Relaxed structures: Sr2MgWO6

Films of Sr2MgWO6 with (100) faces were cut to different thicknesses. Each has the bulk's composition, and bare surfaces. The in-plane lattice was held at the bulk's, and all atoms relaxed.

The (100) surface of Sr2MgWO6 (I4/m), 5.6 Å film, relaxed in PBEsol (VASP):
20
Lattice="5.5555 0 0 0 7.9701 0 0 0 18.2045" pbc="T T F"
O 1.732 0 6.53
O 4.57 3.985 6.984
Sr 0.193 2.068 7.401
Sr 0.193 5.902 7.401
W 2.728 0 8.02
O 4.617 0 7.98
O 2.837 1.89 8.201
Mg 3.112 3.985 8.199
O 2.837 6.08 8.201
O 1.206 3.985 8.727
O 1.572 0 9.477
Mg 5.221 0 10.005
O 5.496 2.095 10.004
O 5.496 5.876 10.004
W 0.05 3.985 10.185
O 3.716 3.985 10.224
Sr 2.585 1.917 10.804
Sr 2.585 6.053 10.804
O 3.764 0 11.22
O 1.046 3.985 11.675

The (100) surface of Sr2MgWO6 (I4/m), 8.3 Å film, relaxed in PBEsol (VASP):
30
Lattice="5.5555 0 0 0 7.9701 0 0 0 20.9823" pbc="T T F"
O 1.366 0 6.61
O 4.564 3.985 6.627
Sr 5.526 2.116 7.51
Sr 5.526 5.854 7.51
Mg 2.967 3.985 7.706
O 2.735 1.905 7.839
O 2.735 6.065 7.839
W 2.606 0 7.926
O 4.466 0 8.369
O 1.128 3.985 8.9
O 3.988 3.985 9.416
O 1.738 0 9.532
Mg 0 0 10.491
O 0 2.044 10.491
Sr 2.778 2.148 10.491
W 0 3.985 10.491
Sr 2.778 5.822 10.491
O 0 5.927 10.491
O 3.818 0 11.451
O 1.568 3.985 11.566
O 4.428 3.985 12.082
O 1.089 0 12.613
W 2.95 0 13.057
O 2.82 1.905 13.143
O 2.82 6.065 13.143
Mg 2.589 3.985 13.277
Sr 0.029 2.116 13.472
Sr 0.029 5.854 13.472
O 4.19 0 14.372
O 0.991 3.985 14.355

The (100) surface of Sr2MgWO6 (I4/m), 11.1 Å film, relaxed in PBEsol (VASP):
40
Lattice="5.5555 0 0 0 7.9701 0 0 0 23.76" pbc="T T F"
O 1.39 0 6.568
O 4.591 3.985 6.677
Sr 5.547 2.098 7.511
Sr 5.547 5.873 7.511
O 2.762 1.905 7.834
Mg 2.995 3.985 7.76
O 2.762 6.065 7.834
W 2.617 0 7.898
O 4.473 0 8.419
O 1.128 3.985 8.907
O 1.689 0 9.453
O 3.961 3.985 9.503
Mg 5.483 0 10.443
O 5.551 2.053 10.48
W 0.026 3.985 10.475
O 5.551 5.917 10.48
Sr 2.771 2.054 10.57
Sr 2.771 5.916 10.57
O 3.839 0 11.636
O 1.582 3.985 11.623
O 1.196 0 12.137
O 4.495 3.985 12.124
Sr 0.006 1.931 13.19
Sr 0.006 6.04 13.19
W 2.752 0 13.285
O 2.783 1.932 13.28
Mg 2.851 3.985 13.317
O 2.783 6.038 13.28
O 4.373 0 14.257
O 1.089 3.985 14.307
O 1.649 0 14.853
O 3.86 3.985 15.341
O 0.016 2.08 15.926
W 0.16 3.985 15.862
O 0.016 5.89 15.926
Mg 5.338 0 16
Sr 2.786 1.888 16.249
Sr 2.786 6.083 16.249
O 3.743 0 17.083
O 1.388 3.985 17.192
